In2AuSb (Amm2)

The starting structure is a calculated one from the Alexandria database (agm003170861).

Method
Structure relaxed by PBEsol in the program VASP. Also run on that structure: the hybrid HSE06 (VASP) and the hybrid HSE12s (VASP). Relaxed separately: the machine-learned potential PET-OMat-S.

Computing times, on virtual CPUs of a shared Intel Xeon server
Method | k-points | One run
PBEsol (VASP) | 9×8×8 | not given
r2SCAN (GPAW) | 9×8×8 | 4.1 min on 8 CPUs
OFR2 (VASP) | 9×8×8 | not given
HSE06 (VASP) | 8×6×6 | not given
HSE12s (VASP) | 8×6×6 | not given
PET-OMat-S | n/a | under 1 s on 1 CPU
One run is the wall time to compute the 4-atom cell from scratch, at fixed geometry with those k-points, plus any analysis of its bands, orbitals and charges, which differs between methods. HSE06 (VASP) takes its exact exchange from every second k-point along each axis.

The Fermi velocity is from interpolated bands, which at times puts it 10 to 20% too low. HSE06 tends to make a metal's bands too wide and its moments too large, so a GGA is often nearer to measurement. HSE12s tends to make a metal's bands too wide and its moments too large, so a GGA is often nearer to measurement. HSE12s is a refit of the screened hybrid HSE06, with more exact exchange of half the range. The density of states is a broadened average over interpolated bands, and can be 20% or more from the value at the Fermi level itself.

Structure
The crystal is orthorhombic (Amm2). Its primitive cell in fractional coordinates:
a, b, c = 4.356, 5.024, 5.024 Å; α, β, γ = 68.81°, 90°, 90°
In 0 0.5158 0.5158
In 0.5 0.2049 0.2049
Sb 0.5 0.8 0.8
Au 0 0.999 0.999

Properties
Method | Formation energy (eV/atom) | Volume per atom (Å³) | Density of states at E_F (states/eV per atom) | Mean Fermi velocity (10⁵ m/s)
PBEsol | −0.079 | 25.62 | 0.37 | 8.4
HSE06 | n/a | n/a | 0.29 | 10.1
PET-OMat-S | −0.117 | 28.62 | n/a | n/a
HSE12s | n/a | n/a | 0.30 | 9.8

It has no band gap in PBEsol. It has none in HSE06 or HSE12s either.

Stability
At 0 K, PET-OMat-S finds almost no stiffness against one strain.